Crystal record: Ti3Fe6Sn2C (P-3m1)

The starting structure is that of TiFe2Sn (Fm-3m), with 1/3 of the Sn replaced by C in one ordered arrangement.

Quantum ESPRESSO relaxed the cell in PBEsol, with GBRV 1.5 ultrasoft PBEsol pseudopotentials, cutoffs of 60 Ry for the orbitals and 480 Ry for the density, and Gaussian smearing of 0.1 eV. A copy was also relaxed with the machine-learned potential PET-OMat-S and LAK (VASP).

Computing times, on virtual CPUs of a shared server
Method | k-points | One run
PBEsol (Quantum ESPRESSO) | 8×8×3 | 9.1 min on 8 CPUs
LAK (VASP) | 8×8×3 | not given
PET-OMat-S | n/a | under 1 s on 1 CPU
One run is the wall time to compute the 12-atom cell from scratch, at fixed geometry with those k-points, plus any analysis of its bands, orbitals and charges, which differs between methods.

A machine-learned potential finds that this structure, once disturbed, distorts and gains at least 226 meV per atom. The density of states is a broadened average over interpolated bands, and can be 20% or more from the value at the Fermi level itself. The properties listed below are for a state with no moment on Fe. The formation energy's elemental references include diamond-cubic C.

data_Ti3Fe6Sn2C
_symmetry_space_group_name_H-M 'P-3m1'
_symmetry_Int_Tables_number 164
_cell_length_a 4.116
_cell_length_b 4.116
_cell_length_c 9.901
_cell_angle_alpha 90
_cell_angle_beta 90
_cell_angle_gamma 120
loop_
_atom_site_label
_atom_site_fract_x
_atom_site_fract_y
_atom_site_fract_z
C1 0 0 0.5
Ti1 0.6667 0.3333 0.3516
Ti2 0 0 0
Fe1 0.6667 0.3333 0.0845
Fe2 0 0 0.2885
Fe3 0.3333 0.6667 0.4309
Sn1 0.3333 0.6667 0.1762

At 0 K, PET-OMat-S finds it unstable, with imaginary vibration at the zone centre (down to 293i cm⁻¹).

Property | PBEsol | PET-OMat-S | LAK
Formation energy (eV/atom) | −0.018 | 0.031 | 0.571
Volume per atom (Å³) | 12.10 | 12.67 | 12.76
Bulk modulus (GPa) | n/a | 161 | n/a
Density of states within 0.4 eV of E_F (states/eV per atom) | 0.59 | n/a | n/a

It has no band gap in PBEsol, and the states at the Fermi level are mainly Fe d.